Relaxed structures: NaNiO6I

One point defect at a time was put into NaNiO6I: O vacancy; Ni interstitial; I interstitial. The perfect cell has 27 atoms. Its lattice was held, and the atoms relaxed.

NaNiO6I (P312), relaxed in r2SCAN:
{"group": "P312", "cell": {"a": 4.935, "c": 5.189}, "sites": [["I", "1f", "2/3", "1/3", 0.5], ["Na", "1a", 0, 0, 0], ["Ni", "1d", "1/3", "2/3", 0.5], ["O", "6l", 0.003, 0.3736, 0.7019]]}

NaNiO6I (P312), relaxed in PBEsol:
{"group": "P312", "cell": {"a": 4.948, "c": 5.253}, "sites": [["I", "1f", "2/3", "1/3", 0.5], ["Na", "1a", 0, 0, 0], ["Ni", "1d", "1/3", "2/3", 0.5], ["O", "6l", 0.0052, 0.3754, 0.701]]}

A neutral O vacancy in NaNiO6I (P312), 27-atom cell, relaxed in r2SCAN:
26
Lattice="2.4673 -4.2735 -5.1893 -4.9346 0 -5.1893 2.4673 4.2735 -5.1893" pbc="T T T"
O -0.92 -1.567 -11.928
O 1.794 -0.028 -11.924
Na 0.111 -0.071 -10.279
O -1.835 0.039 -8.906
O -1.522 2.681 -8.858
O -1.564 -2.705 -8.838
O 0.903 -1.578 -8.787
O 3.094 -0.029 -8.819
O 0.966 1.603 -8.776
Ni -2.454 -1.417 -7.875
I -0.01 -2.865 -7.757
Ni 2.454 -1.408 -7.759
I -2.481 1.433 -7.811
Ni 0.008 2.84 -7.772
I 2.556 1.477 -7.738
O -3.118 -0.042 -6.805
O 1.538 -2.674 -6.706
O -1.019 -1.639 -6.72
O 1.834 -0.028 -6.715
O -0.923 1.58 -6.749
O 1.521 2.74 -6.708
Na 2.445 -4.232 -5.183
Na -0.02 0.005 -5.209
O 0.952 -1.588 -3.758
O -1.827 -0.014 -3.618
O 0.888 1.61 -3.645

A neutral O vacancy in NaNiO6I (P312), 27-atom cell, relaxed in PBEsol:
26
Lattice="2.474 -4.2851 -5.2525 -4.948 0 -5.2525 2.474 4.2851 -5.2525" pbc="T T T"
O -0.932 -1.568 -12.076
O 1.798 -0.038 -12.075
Na 0.12 -0.082 -10.396
O -1.853 0.039 -9.023
O -1.518 2.694 -8.959
O -1.568 -2.703 -8.947
O 0.916 -1.578 -8.885
O 3.098 -0.035 -8.916
O 0.963 1.614 -8.878
Ni -2.447 -1.419 -7.978
I -0.007 -2.876 -7.852
I -2.49 1.438 -7.908
Ni 0.005 2.848 -7.868
Ni 2.461 -1.409 -7.85
I 2.562 1.486 -7.829
O -3.12 -0.057 -6.898
O 1.55 -2.674 -6.791
O -1.038 -1.646 -6.809
O 1.841 -0.035 -6.8
O -0.919 1.589 -6.838
O 1.508 2.751 -6.792
Na -0.009 0.004 -5.271
Na 2.442 -4.242 -5.244
O 0.968 -1.597 -3.801
O -1.832 -0.025 -3.658
O 0.879 1.627 -3.682

A neutral O vacancy in NaNiO6I (P312), 27-atom cell, relaxed in HSE06:
26
Lattice="2.4568 -4.2553 -5.2806 -4.9136 0 -5.2806 2.4568 4.2553 -5.2806" pbc="T T T"
O -0.915 -1.575 -12.169
O 1.807 -0.032 -12.146
Na 0.105 -0.114 -10.461
O -1.562 -2.704 -8.953
O -1.825 0.042 -9.033
O 3.084 -0.027 -8.96
O -1.519 2.682 -8.967
O 0.897 -1.568 -8.904
O 0.944 1.593 -8.921
Ni -2.474 -1.431 -7.998
I -2.465 1.415 -7.951
I -0.02 -2.844 -7.884
Ni 2.451 -1.403 -7.897
I 2.529 1.471 -7.925
Ni 0.004 2.834 -7.906
O -3.113 -0.039 -6.95
O -1.023 -1.645 -6.853
O 1.876 0.004 -6.859
O -0.92 1.576 -6.893
O 1.541 2.718 -6.873
O 1.526 -2.643 -6.846
Na 2.449 -4.204 -5.28
Na -0.021 0.022 -5.311
O 0.938 -1.586 -3.818
O 0.886 1.607 -3.681
O -1.826 -0.004 -3.644

A neutral Ni interstitial in NaNiO6I (P312), 27-atom cell, spin-polarized, relaxed in r2SCAN:
28
Lattice="2.4673 -4.2735 -5.1893 -4.9346 0 -5.1893 2.4673 4.2735 -5.1893" pbc="T T T"
O -0.966 -1.705 -11.823
O 1.804 -0.04 -11.844
O -1.127 1.508 -11.793
Na -0.063 -0.039 -10.6
O 0.808 1.436 -8.852
O 0.66 -1.451 -8.782
O -1.684 -0.002 -8.801
O -1.702 -2.797 -8.73
O 3.06 -0.07 -8.749
O -1.647 2.696 -8.741
I -0.1 -2.971 -7.774
Ni -2.539 -1.493 -7.766
Ni 2.363 -1.466 -7.784
Ni -0.107 -0.04 -7.784
I -2.613 1.407 -7.784
I 2.435 1.42 -7.794
Ni -0.065 2.793 -7.802
O 1.503 -2.767 -6.819
O -3.247 -0.074 -6.827
O 1.499 0.001 -6.786
O -0.928 1.307 -6.767
O 1.483 2.72 -6.838
O -0.928 -1.571 -6.716
Na 2.393 4.215 -5.189
Na -0.086 -0.078 -4.968
O -1.958 0.07 -3.775
O 0.848 -1.695 -3.724
O 0.905 1.537 -3.745

A neutral Ni interstitial in NaNiO6I (P312), 27-atom cell, spin-polarized, relaxed in PBEsol:
28
Lattice="2.474 -4.2851 -5.2525 -4.948 0 -5.2525 2.474 4.2851 -5.2525" pbc="T T T"
O -0.996 -1.701 -11.979
O 1.811 -0.055 -11.996
O -1.105 1.534 -11.947
Na -0.067 -0.043 -10.729
O 0.686 -1.454 -8.882
O 3.067 -0.08 -8.852
O -1.695 -0.021 -8.897
O 0.788 1.442 -8.941
O -1.71 -2.792 -8.839
O -1.642 2.708 -8.844
I -0.098 -2.984 -7.873
Ni -2.541 -1.489 -7.866
Ni 2.365 -1.467 -7.879
Ni -0.102 -0.043 -7.879
I -2.623 1.413 -7.879
I 2.447 1.424 -7.885
Ni -0.069 2.792 -7.892
O 1.514 -2.769 -6.905
O -3.255 -0.085 -6.913
O 1.514 -0.02 -6.876
O -0.917 1.325 -6.86
O 1.475 2.724 -6.919
O -0.944 -1.556 -6.817
Na 2.4 4.226 -5.253
Na -0.085 -0.073 -5.028
O 0.865 -1.694 -3.762
O -1.969 0.037 -3.811
O 0.887 1.56 -3.778

A neutral Ni interstitial in NaNiO6I (P312), 27-atom cell, spin-polarized, relaxed in HSE06:
28
Lattice="2.4568 -4.2553 -5.2806 -4.9136 0 -5.2806 2.4568 4.2553 -5.2806" pbc="T T T"
O -0.952 -1.703 -12.058
O 1.798 -0.04 -12.103
O -1.138 1.477 -12.009
Na -0.052 -0.048 -10.792
O 0.814 1.445 -8.971
O -1.693 -2.786 -8.869
O 0.64 -1.433 -8.911
O 3.033 -0.063 -8.872
O -1.665 0.018 -8.936
O -1.638 2.679 -8.867
I -0.1 -2.953 -7.929
Ni -2.531 -1.499 -7.902
Ni 2.351 -1.459 -7.921
Ni -0.115 -0.035 -7.921
I -2.596 1.398 -7.921
I 2.419 1.411 -7.913
Ni -0.055 2.789 -7.94
O 1.483 -2.747 -6.969
O -3.227 -0.073 -6.975
O 1.478 2.707 -6.973
O -0.932 -1.58 -6.871
O 1.473 0.01 -6.93
O -0.936 1.281 -6.906
Na 2.393 4.191 -5.281
Na -0.072 -0.083 -5.05
O -1.936 0.095 -3.833
O 0.911 1.524 -3.784
O 0.846 -1.689 -3.739

A neutral I interstitial in NaNiO6I (P312), 27-atom cell, spin-polarized, relaxed in r2SCAN:
28
Lattice="2.4673 -4.2735 -5.1893 -4.9346 0 -5.1893 2.4673 4.2735 -5.1893" pbc="T T T"
O -0.937 -1.669 -11.875
O 1.912 -0.079 -11.863
O -0.92 1.364 -11.846
I 0.021 -0.466 -10.357
Na 4.732 0.021 -10.428
Na -0.001 2.812 -10.372
O -1.867 -0.044 -8.954
O -1.551 -2.856 -8.877
O 0.843 -1.551 -8.903
O 3.131 -0.075 -8.82
O 0.917 1.471 -8.79
O -1.512 2.656 -8.712
Ni -2.465 -1.571 -7.872
I -0.01 -2.982 -7.815
Ni 2.474 -1.467 -7.812
I -2.451 1.299 -7.781
I 2.486 1.31 -7.742
Ni 0.042 2.694 -7.664
O 1.528 -2.726 -6.811
O -0.924 -1.647 -6.83
O -3.205 -0.13 -6.817
O 1.785 -0.114 -6.76
O 1.585 2.553 -6.662
O -1 1.361 -6.632
Na 0.206 -0.01 -5.142
O 0.901 -1.733 -3.654
O -1.742 0.009 -3.704
O 0.955 1.571 -3.647

A neutral I interstitial in NaNiO6I (P312), 27-atom cell, spin-polarized, relaxed in PBEsol:
28
Lattice="2.474 -4.2851 -5.2525 -4.948 0 -5.2525 2.474 4.2851 -5.2525" pbc="T T T"
O -0.962 -1.65 -11.986
O 1.928 -0.104 -12.044
O -0.866 1.394 -12.037
Na 4.714 0.024 -10.557
I -0.007 -0.431 -10.488
Na 0.003 2.807 -10.496
O 0.897 -1.57 -9.052
O -1.592 -2.832 -8.972
O -1.861 -0.133 -8.983
O 3.15 -0.096 -8.91
O 0.887 1.457 -8.901
O -1.523 2.645 -8.835
I -0.007 -2.983 -7.934
Ni -2.487 -1.565 -7.944
Ni 2.478 -1.475 -7.898
I -2.451 1.314 -7.847
I 2.487 1.312 -7.848
Ni 0.051 2.715 -7.785
O 1.545 -2.724 -6.903
O -0.935 -1.643 -6.921
O -3.213 -0.161 -6.886
O 1.801 -0.12 -6.842
O 1.601 2.561 -6.76
O -0.991 1.396 -6.699
Na 0.213 0.029 -5.205
O -1.758 -0.008 -3.774
O 0.908 -1.727 -3.697
O 0.94 1.566 -3.653
